Tetragonal Sc2CoAl from first principles

Sc2CoAl was derived from Sc2CoIn (P4/mmm) by replacing In by Al.

How was it computed?
We optimised the atoms and lattice with plane-wave PBEsol in VASP, keeping the symmetry. We then ran the hybrid HSE06 (our DFT code) on the result.

Computing times, on virtual CPUs of a shared AMD EPYC server
Method | k-points | One run
PBEsol (VASP) | 12×12×6 | not given
MGGAC (VASP) | 12×12×6 | not given
r2SCAN (our DFT code) | 12×12×6 | 25 s on 1 CPU
HSE06 (our DFT code) | 10×10×5 | 64 s on 4 CPUs
HISS (our DFT code) | 10×10×5 | 76 s on 4 CPUs
PBEsol+DMFT (w2dynamics) | 16×16×8 | not given
One run is the wall time to compute the 4-atom cell from scratch, at fixed geometry with those k-points, plus any analysis of its bands, orbitals and charges, which differs between methods. DMFT's k-points and times are for primitive cells, which can have fewer atoms, and one run covers its bands and all the iterations of its loop.

The anisotropy is the energy with the spins across an axis, as a mean over such directions, less that with them along it. Here that axis is the crystal's main axis of symmetry. It is the spin-orbit part alone, with no dipolar or shape energy, for a perfectly ordered crystal at 0 K, from the magnetic force theorem on a finer k-mesh than the one listed (in the first method, 20×20×10). In tests on 17 metals, PBEsol gave the measured sign for 16, but came within a factor of two for only 10. HSE06 tends to make a metal's bands too wide and its moments too large, so a GGA is often nearer to measurement. The spins were started parallel, and another order may lie lower.

What does the calculation predict?
Method | Formation energy (eV/atom) | Spin moment per atom (μB) | Volume per atom (Å³) | Magnetocrystalline anisotropy (positive for an easy axis), in meV/atom
PBEsol | −0.423 | 0.13 | 16.87 | 0.003
HSE06 | n/a | 0.27 | n/a | n/a

It has no band gap in PBEsol, and the states at the Fermi level are mainly Co d and Sc d. It has none in HSE06 or HISS either. Dynamical mean-field theory (PBEsol+DMFT in w2dynamics; U = 7.3 eV and J = 0.88 eV on Co d) describes the paramagnet at 600 K. Such results depend on U and J. The paramagnet is a Fermi liquid. It has a mass enhancement of 1.6 and no large unscreened d moment.

What is known of its stability?
At 0 K, PBEsol finds no imaginary vibration at the zone centre, though the machine-learned potential MACE-MPA-0 finds it unstable, with imaginary vibration in a supercell of 16 atoms (down to 44i cm⁻¹).

Where are the atoms?
data_Sc2CoAl
_symmetry_space_group_name_H-M 'P4/mmm'
_symmetry_Int_Tables_number 123
_cell_length_a 3.17
_cell_length_b 3.17
_cell_length_c 6.714
_cell_angle_alpha 90
_cell_angle_beta 90
_cell_angle_gamma 90
loop_
_atom_site_label
_atom_site_fract_x
_atom_site_fract_y
_atom_site_fract_z
Sc1 0 0 0.2209
Co1 0.5 0.5 0
Al1 0.5 0.5 0.5